Crystal record: MgAu2SiSe4 (Pmn21)

This crystal was modelled from MgCu2SiSe4 (Pmn21) by replacing Cu by Au.

We optimised the atoms and lattice with plane-wave r2SCAN, keeping the symmetry. For comparison we relaxed it with the hybrid HSE06, PBEsol and r2SCAN+rVV10+SOC.

Computing times, on virtual CPUs of a shared AMD EPYC server
Method | k-points | One run
r2SCAN | 3×4×4 | 2.1 min on 2 CPUs
PBEsol | 3×4×4 | 88 s on 1 CPU
r2SCAN+rVV10+SOC | 3×4×4 | 2.7 min on 8 CPUs
DD-r2SCANH | 2×2×2 | 90 s on 2 CPUs
HSE06 | 2×3×3 | 1.9 min on 2 CPUs
One run is the wall time to compute the 16-atom cell from scratch, at fixed geometry with those k-points, plus any analysis of its bands, orbitals and charges, which differs between methods. One run of DD-r2SCANH leaves out the run for its permittivity. Semilocal runs correct the energies, forces and stresses of HSE06 for a coarse k-mesh, and a single run's time leaves them out.

The HSE06 k-mesh is coarse, which can put its gap about 0.05 eV off.

Orthorhombic, Pmn21 (No. 31), with a = 8.023 Å, b = 7.532 Å, c = 6.647 Å
Mg 2a (0, 0.644, 0.596)
Si 2a (0, 0.305, 0.014)
Au 4b (0.306, 0.266, 0.439)
Se 2a (0, 0.579, 0.176), 2a (0, 0.309, 0.674), 4b (0.232, 0.146, 0.108)

Si has 4 Se at 2.26 to 2.33 Å.

Band gap (eV): r2SCAN gives 1.64, HSE06 gives 2.11, PBEsol gives 1.07, r2SCAN+rVV10+SOC gives 1.54
Formation energy (eV/atom): r2SCAN gives −0.508, HSE06 gives −0.518, PBEsol gives −0.398, r2SCAN+rVV10+SOC gives −0.463
Volume per atom (Å³): r2SCAN gives 25.10, HSE06 gives 26.05, PBEsol gives 23.85, r2SCAN+rVV10+SOC gives 24.12
Mean static permittivity: r2SCAN gives 10.7
Bulk modulus (GPa): HSE06 gives 13, PBEsol gives 34
Harmonic-mean electron mass (m_e): HSE06 gives 0.353, PBEsol gives 0.388
Long-wavelength refractive index: r2SCAN gives 2.64
Shear modulus (GPa): HSE06 gives 7, PBEsol gives 13
Debye temperature from elasticity (K): HSE06 gives 122, PBEsol gives 160
Highest TO phonon at Γ (cm⁻¹): r2SCAN gives 426, HSE06 gives 435, PBEsol gives 420

In r2SCAN the valence edge is mainly Se p and Au d.

At 0 K, r2SCAN finds no imaginary vibration at the zone centre.